Crystal record: Ti4Ru5Ga (P4/mmm)

The starting structure is a calculated one from the Open Quantum Materials Database.

The geometry is from r2SCAN (our DFT code, 500 eV cutoff) under symmetry constraints. Single-point runs followed with the hybrid HSE06 (our DFT code). Values from PBEsol (our DFT code) and the machine-learned potential PET-OMat-S follow a separate relaxation.

Computing times, on virtual CPUs of a shared AMD EPYC server
Method | k-points | One run
r2SCAN (our DFT code) | 10×10×2 | 60 s on 1 CPU
r2SCAN (VASP) | 10×10×2 | not given
PBEsol (our DFT code) | 10×10×2 | 42 s on 1 CPU
HSE06 (our DFT code) | 10×10×2 | 1.8 min on 6 CPUs
HSE12s (our DFT code) | 10×10×2 | 61 s on 6 CPUs
PET-OMat-S | n/a | under 1 s on 1 CPU
One run is the wall time to compute the 10-atom cell from scratch, at fixed geometry with those k-points, plus any analysis of its bands, orbitals and charges, which differs between methods.

HSE06 tends to make a metal's bands too wide and its moments too large, so a GGA is often nearer to measurement. The density of states is a broadened average over interpolated bands, and can be 20% or more from the value at the Fermi level itself.

Formation energy (eV/atom): r2SCAN gives −0.793, PBEsol gives −0.708, PET-OMat-S gives −0.690
Volume per atom (Å³): r2SCAN gives 14.24, PBEsol gives 13.99, PET-OMat-S gives 14.48
Bulk modulus (GPa): PBEsol gives 232, PET-OMat-S gives 203
Density of states at E_F (states/eV per atom): r2SCAN gives 0.24, HSE06 gives 0.17, PBEsol gives 0.28
Shear modulus (GPa): PBEsol gives 112, PET-OMat-S gives 102
Debye temperature from elasticity (K): PBEsol gives 484, PET-OMat-S gives 464
Highest phonon at Γ (cm⁻¹): PBEsol gives 376, PET-OMat-S gives 362

It has no band gap in r2SCAN, and the states at the Fermi level are mainly Ru d and Ti d. It has none in HSE06 or HSE12s either.

At 0 K, PBEsol finds no imaginary vibration at the zone centre.

The crystal is tetragonal (P4/mmm). Its primitive cell in fractional coordinates:
a, b, c = 3.064, 3.064, 15.164 Å; α, β, γ = 90°, 90°, 90°
Ti 0 0 0.1021
Ti 0 0 0.8979
Ti 0 0 0.3062
Ti 0 0 0.6938
Ga 0 0 0.5
Ru 0.5 0.5 0
Ru 0.5 0.5 0.2009
Ru 0.5 0.5 0.7991
Ru 0.5 0.5 0.4013
Ru 0.5 0.5 0.5987